Relaxed structures: FePt5

In FePt5, the spins of the Fe atoms were started parallel, alternating in sign from one plane of Fe to the next, or absent. Indices refer to the conventional cell of the ordered crystal (Cmmm). On the cubic axes of the simpler crystal in which Fe and Pt aren't told apart, (001) is of the type {100}, (010) is of the type {100} and (110) is of the type {310}. The atoms, the lattice and the sizes of the moments relaxed in each state.

FePt5 (Cmmm), spins ferromagnetic, relaxed in PBEsol (VASP):
{"group": "Cmmm", "cell": {"a": 3.861, "b": 11.61, "c": 3.895}, "sites": [["Fe", "2a", 0, 0, 0], ["Pt", "2c", 0, 0.5, 0.5], ["Pt", "4i", 0, 0.3399, 0], ["Pt", "4j", 0, 0.1644, 0.5]]}

FePt5 (Cmmm), spins alternating (001) planes, relaxed in PBEsol (VASP):
{"group": "Cmmm", "cell": {"a": 3.859, "b": 11.657, "c": 3.877}, "sites": [["Fe", "2a", 0, 0, 0], ["Pt", "2c", 0, 0.5, 0.5], ["Pt", "4i", 0, 0.3395, 0], ["Pt", "4j", 0, 0.1648, 0.5]]}

FePt5 (Cmmm), spins alternating (010) planes, relaxed in PBEsol (VASP):
{"group": "Cmmm", "cell": {"a": 3.876, "b": 11.585, "c": 3.886}, "sites": [["Fe", "2a", 0, 0, 0], ["Pt", "2c", 0, 0.5, 0.5], ["Pt", "4i", 0, 0.3393, 0], ["Pt", "4j", 0, 0.164, 0.5]]}

FePt5 (started in Cmmm), spins alternating (110) planes, relaxed in PBEsol (VASP):
{"group": "P2/m", "cell": {"a": 3.861, "b": 3.88, "c": 6.129, "beta": 108.3}, "sites": [["Fe", "1a", 0, 0, 0], ["Pt", "1e", 0.5, 0.5, 0], ["Pt", "2m", 0.3396, 0, 0.6785], ["Pt", "2n", 0.1648, 0.5, 0.3293]]}

FePt5 (Cmmm), no spin, relaxed in PBEsol (VASP):
{"group": "Cmmm", "cell": {"a": 3.839, "b": 11.567, "c": 3.85}, "sites": [["Fe", "2a", 0, 0, 0], ["Pt", "2c", 0, 0.5, 0.5], ["Pt", "4i", 0, 0.3388, 0], ["Pt", "4j", 0, 0.1625, 0.5]]}
